Relaxed structures: Ti4AlN5

The amount of O in Ti4AlN5 was varied, by putting it in place of one N atom (site 1 of 3) in cells of 30 and 10 atoms. In each cell the atoms and the lattice relaxed.

Ti4AlN5 (R-3m), relaxed in r2SCAN (VASP):
{"group": "R-3m", "cell": {"a": 2.969, "c": 36.595}, "sites": [["Al", "3b", 0, 0, 0.5], ["N", "3a", 0, 0, 0], ["N", "6c", 0, 0, 0.1974], ["N", "6c", 0, 0, 0.4007], ["Ti", "6c", 0, 0, 0.0995], ["Ti", "6c", 0, 0, 0.2989]]}

O substituting for N (site 1 of 3) in Ti4AlN5 (R-3m), 6.67% O, relaxed in PBE (VASP):
{"group": "C2/m", "cell": {"a": 5.165, "b": 8.946, "c": 12.369, "beta": 98.0}, "sites": [["Al", "2d", 0, 0.5, 0.5], ["Al", "4h", 0, 0.1664, 0.5], ["N", "4g", 0, 0.3333, 0], ["N", "4i", 0.102, 0.5, 0.7981], ["N", "4i", 0.1975, 0, 0.5927], ["N", "8j", 0.098, 0.1653, 0.7981], ["N", "8j", 0.1976, 0.3334, 0.5927], ["O", "2a", 0, 0, 0], ["Ti", "4i", 0.0991, 0, 0.2971], ["Ti", "4i", 0.1896, 0.5, 0.1066], ["Ti", "8j", 0.0996, 0.3333, 0.299], ["Ti", "8j", 0.2086, 0.173, 0.1066]]}

O substituting for N (site 1 of 3) in Ti4AlN5 (R-3m), 20% O, relaxed in PBE (VASP):
10
Lattice="-1.4907 0 -2.5819 -2.9814 0 0 1.4907 12.3281 0.8606" pbc="T T T"
Ti -2.981 1.397 -1.721
N -2.981 5.027 -1.721
Ti -2.981 8.635 -1.721
N -1.491 2.517 -0.861
Al -1.491 6.164 -0.861
N -1.491 9.811 -0.861
O 0 0 0
Ti 0 3.693 0
N 0 7.301 0
Ti 0 10.931 0

O substituting for N (site 1 of 3) in Ti4AlN5 (R-3m), 20% O, relaxed in r2SCAN (VASP):
10
Lattice="-1.4854 0 -2.5727 -2.9707 0 0 1.4854 12.2781 0.8576" pbc="T T T"
Ti -2.971 1.386 -1.715
N -2.971 5.013 -1.715
Ti -2.971 8.597 -1.715
N -1.485 2.509 -0.858
Al -1.485 6.139 -0.858
N -1.485 9.769 -0.858
O 0 0 0
Ti 0 3.681 0
N 0 7.265 0
Ti 0 10.892 0
